Crystal record: ZnHfSb2 (R3m)

ZnHfSb2 was derived from ZnTiSb2 (R3m; itself made from AlSb by substitution) by replacing Ti by Hf.

The geometry is from PBE (VASP, 450 eV cutoff) under symmetry constraints. Values from the machine-learned potential PET-OMAD-S follow a separate relaxation.

Computing times, on virtual CPUs of a shared server
Method | k-points | One run
PBE (VASP) | 10×10×10 | 2.9 min on 2 CPUs
PET-OMAD-S | n/a | under 1 s on 1 CPU
One run is the wall time to compute the 4-atom cell from scratch, at fixed geometry with those k-points, plus any analysis of its bands, orbitals and charges, which differs between methods.

The crystal is trigonal, R3m (No. 160, hexagonal axes), with a = 4.518 Å, c = 21.819 Å. Its sites are Hf 3a (0, 0, 0.4938); Zn 3a (0, 0, 0.0099); Sb 3a (0, 0, 0.3676), 3a (0, 0, 0.8787). Hf has 4 Sb at 2.75 to 2.84 Å; Zn has 4 Sb at 2.66 to 2.86 Å.

At 0 K, PET-OMAD-S finds a vibration that is very soft or unstable. In PBE it is unstable against its elements.

Band gap (eV): PBE gives 0.26
Formation energy (eV/atom): PBE gives 0.097, PET-OMAD-S gives 0.159
Volume per atom (Å³): PBE gives 32.14, PET-OMAD-S gives 30.58